Computed properties of ZnHg3Te4 (Cm)

This crystal was built from CdTe (P63mc) by replacing 75% of the Cd by Hg in an ordered pattern, then replacing Cd by Zn.

How was it computed?
We optimised the atoms and lattice with plane-wave PBEsol in Quantum ESPRESSO, keeping the symmetry. For comparison we relaxed it with the machine-learned potential MACE-MPA-0.

Computing times, on virtual CPUs of a shared server
Method | k-points | One run
PBEsol (Quantum ESPRESSO) | 8×5×8 | 1.8 min on 16 CPUs
r2SCAN (VASP) | 8×5×8 | not given
MACE-MPA-0 | n/a | under 1 s on 1 CPU
One run is the wall time to compute the 8-atom cell from scratch, at fixed geometry with those k-points, plus any analysis of its bands, orbitals and charges, which differs between methods.

What does the calculation predict?
Method | Formation energy (eV/atom) | Volume per atom (Å³) | Bulk modulus (GPa)
PBEsol | −0.171 | 32.96 | n/a
MACE-MPA-0 | −0.252 | 35.07 | 35

It has no band gap in PBEsol.

What is known of its stability?
At 0 K, MACE-MPA-0 finds no imaginary vibration in a supercell of 64 atoms.

Where are the atoms?
{"space_group": "Cm (No. 8)", "abc_angstrom": [16.803, 4.521, 7.834], "angles": [90, 117.62, 90], "sites": [["Hg", "2a", 0.009, 0, 0.6769], ["Hg", "2a", 0.4944, 0, 0.1616], ["Zn", "2a", 0.7504, 0, 0.0865], ["Hg", "2a", 0.2479, 0, 0.5769], ["Te", "2a", 0.1974, 0, 0.8769], ["Te", "2a", 0.6847, 0, 0.3362], ["Te", "2a", 0.9291, 0, 0.2692], ["Te", "2a", 0.4371, 0, 0.7659]]}

Zn has 4 Te at 2.65 to 2.69 Å; Hg has 4 Te at 2.79 to 2.84 Å.